Computed properties of Y4ZrN5 (I4/m)

The starting structure is a calculated one from the Alexandria database (agm006089001).

Our DFT code relaxed the cell in r2SCAN, with our DFT code's soft PAW datasets, plane waves to 500 eV, Gaussian smearing of 0.1 eV. A copy was also relaxed with PBEsol (our DFT code) and the machine-learned potential PET-OMAD-S.

Computing times, on virtual CPUs of a shared AMD EPYC server
Method | k-points | One run
r2SCAN (our DFT code) | 8×8×8 | 66 s on 1 CPU
PBEsol (our DFT code) | 8×8×8 | 61 s on 1 CPU
r2SCAN-L (VASP) | 8×8×8 | not given
r2SCAN+SOC (our DFT code) | 8×8×8 | 83 s on 2 CPUs
HSE06 (our DFT code) | 8×8×8 | 83 s on 8 CPUs
PET-OMAD-S | n/a | under 1 s on 1 CPU
One run is the wall time to compute the 10-atom cell from scratch, at fixed geometry with those k-points, plus any analysis of its bands, orbitals and charges, which differs between methods.

The density of states is a broadened average over interpolated bands, and can be 20% or more from the value at the Fermi level itself.

The crystal is tetragonal (I4/m). Its primitive cell in POSCAR format:
Y4ZrN5
1.0
-3.8095 3.8095 2.4108
3.8095 -3.8095 2.4108
3.8095 3.8095 -2.4108
N Y Zr
5 4 1
Direct
0.5 0.5 0
0.0954 0.7131 0.8085
0.9046 0.2869 0.1915
0.2869 0.0954 0.3823
0.7131 0.9046 0.6177
0.2008 0.3997 0.6005
0.7992 0.6003 0.3995
0.6003 0.2008 0.8011
0.3997 0.7992 0.1989
0 0 0

Property | Method and value
Formation energy (eV/atom) | r2SCAN gives −1.983, PBEsol gives −1.884, PET-OMAD-S gives −1.915
Volume per atom (Å³) | r2SCAN gives 13.99, PBEsol gives 13.66, PET-OMAD-S gives 13.62
Bulk modulus (GPa) | r2SCAN gives 187, PBEsol gives 190, PET-OMAD-S gives 193
Density of states at E_F (states/eV per atom) | r2SCAN gives 0.14, PBEsol gives 0.14
Shear modulus (GPa) | r2SCAN gives 140, PBEsol gives 141, PET-OMAD-S gives 139
Debye temperature from elasticity (K) | r2SCAN gives 652, PBEsol gives 651, PET-OMAD-S gives 646
Highest phonon at Γ (cm⁻¹) | PBEsol gives 500, PET-OMAD-S gives 511

It has no band gap in r2SCAN. It has none in HSE06 either.

At 0 K, PBEsol finds no imaginary vibration at the zone centre.